Relaxed structures: Zn2Ga3AlO8

One point defect at a time was put into Zn2Ga3AlO8: O vacancy (next to 3 Ga and 1 Zn); Zn vacancy; Al-on-Zn antisite. The perfect cell has 28 atoms. Its lattice was held, and the atoms relaxed.

A neutral O vacancy (next to 3 Ga and 1 Zn) in Zn2Ga3AlO8 (R-3m), 28-atom cell, relaxed in PBEsol (VASP):
27
Lattice="2.9387 5.09 0 -2.9387 5.09 0 2.9387 1.6967 9.5212" pbc="T T T"
Ga -1.457 2.552 0.039
Ga 1.457 2.552 0.039
Ga 0 5.075 0.039
O -1.315 6.027 1.197
O 1.315 6.027 1.197
O 0 8.305 1.197
Zn 2.939 5.09 1.799
Al 0 6.787 2.413
Zn 0 3.393 2.651
O 1.609 2.465 3.56
O 0 5.251 3.56
O 1.33 7.555 3.56
O 2.939 5.09 3.747
Ga -1.47 5.938 4.748
Ga 1.47 5.938 4.748
Ga 0 8.484 4.748
O 0 6.787 5.782
O 1.63 4.334 5.955
O 2.939 6.602 5.955
O 1.309 9.424 5.955
Zn 2.939 8.483 6.548
Al 2.939 5.09 7.138
Zn 0 6.787 7.748
O 2.939 3.582 8.376
O 1.632 5.844 8.376
O 4.245 5.844 8.376
O 2.939 8.483 8.535
